Crystal record: Zr2FeIr5B2 (P4/mbm)

The starting structure is that of Zr2Ru5FeB2 (P4/mbm), with Ru replaced by Ir.

VASP relaxed the atoms and the lattice in PBE, with PBE PAW potentials (B, Fe_pv, Zr_sv, Ir), a 520 eV cutoff, Gaussian smearing of 0.1 eV and 3×3×8 k-points along the computed cell's own vectors. The spins are collinear and spin–orbit coupling is left out, so no moment has an orbital part. An atom's moment is the part within a sphere round it, so the atoms' moments needn't add up to the cell's. In a test, such moments on V to Ni lay typically 0.2 to 0.4 μB from measured ordered moments. In a test, a search of spin orders like the one below ended with antiparallel spins for three in four known antiferromagnets, and with parallel ones for seven in eight ferromagnets.

Computing times, on virtual CPUs of a shared server
Method | k-points | Work | Runs | Total CPU time
PBE (VASP) | 3×3×8 | 1 cell of 20 atoms, relaxed | 3 | 46 min
A total includes any relaxation, mostly from another method's geometry, and further runs for band edges, spin states, other properties or references, whose cells and meshes can differ.

The PBE formation energy is against the pure elements, each relaxed by the same method, and has no fitted corrections. In a test on known compounds, such values lay typically 0.05 eV per atom from measured enthalpies, and over 0.18 in one case of ten. It doesn't show whether the crystal is stable against other compounds.

The crystal is tetragonal, P4/mbm (No. 127), with a = 9.180 Å, c = 3.285 Å. These and the sites are of the conventional cell, and the computed one has 20 atoms.

Element | Site | Position | Spin moment in PBE (μB)
B | 4g | 0.3771, 0.1229, 0 | 0.00
Fe | 2a | 0, 0, 0 | 2.97
Zr | 4g | 0.1774, 0.3226, 0 | −0.03
Ir | 8j | 0.2144, 0.0710, 1/2 | 0.15
Ir | 2c | 0, 1/2, 1/2 | 0.04

Net spin moment of the 20-atom cell: PBE gives 7.23 μB
Formation energy: PBE gives −0.660 eV/atom
Volume: PBE gives 13.84 Å³ per atom

In PBE the state given has parallel spins, and no gap or one of under 0.1 eV. Its spins started with sizes of 3 μB on Fe. The crystal was first relaxed from a start with parallel spins, and one other pattern of signs was then tried at that geometry. The first state is the one given. The other had antiparallel spins that cancel, and lay 30 meV per atom of Fe above it. An order that wasn't tried may lie lower. The relaxation kept the symmetry of the atoms and their starting spins. Any distortions of under 0.02 Å were then averaged out.